Relaxed structures: Sb3InO4Se2

Hydrostatic pressure was applied to Sb3InO4Se2. The atoms and the lattice relaxed at each pressure.

Sb3InO4Se2 (Amm2), at 4 GPa, relaxed in PBEsol (VASP):
{"group": "Amm2", "cell": {"a": 5.187, "b": 5.189, "c": 11.722}, "sites": [["In", "2a", 0, 0, 0.3678], ["O", "8f", 0.2516, 0.2489, 0.7486], ["Sb", "2a", 0, 0, 0.6551], ["Sb", "2b", 0.5, 0, 0.152], ["Sb", "2b", 0.5, 0, 0.8602], ["Se", "2a", 0, 0, 0.9859], ["Se", "2b", 0.5, 0, 0.4847]]}

Sb3InO4Se2 (Amm2), at 8 GPa, relaxed in PBEsol (VASP):
{"group": "Amm2", "cell": {"a": 5.144, "b": 5.145, "c": 11.498}, "sites": [["In", "2a", 0, 0, 0.368], ["O", "8f", 0.2519, 0.2487, 0.7488], ["Sb", "2a", 0, 0, 0.6524], ["Sb", "2b", 0.5, 0, 0.1483], ["Sb", "2b", 0.5, 0, 0.8599], ["Se", "2a", 0, 0, 0.9888], ["Se", "2b", 0.5, 0, 0.4874]]}

Sb3InO4Se2 (Amm2), at 16 GPa, relaxed in PBEsol (VASP):
{"group": "Amm2", "cell": {"a": 5.069, "b": 5.07, "c": 11.2}, "sites": [["In", "2a", 0, 0, 0.3689], ["O", "8f", 0.2522, 0.2488, 0.7491], ["Sb", "2a", 0, 0, 0.6492], ["Sb", "2b", 0.5, 0, 0.1441], ["Sb", "2b", 0.5, 0, 0.8603], ["Se", "2a", 0, 0, 0.9913], ["Se", "2b", 0.5, 0, 0.4898]]}
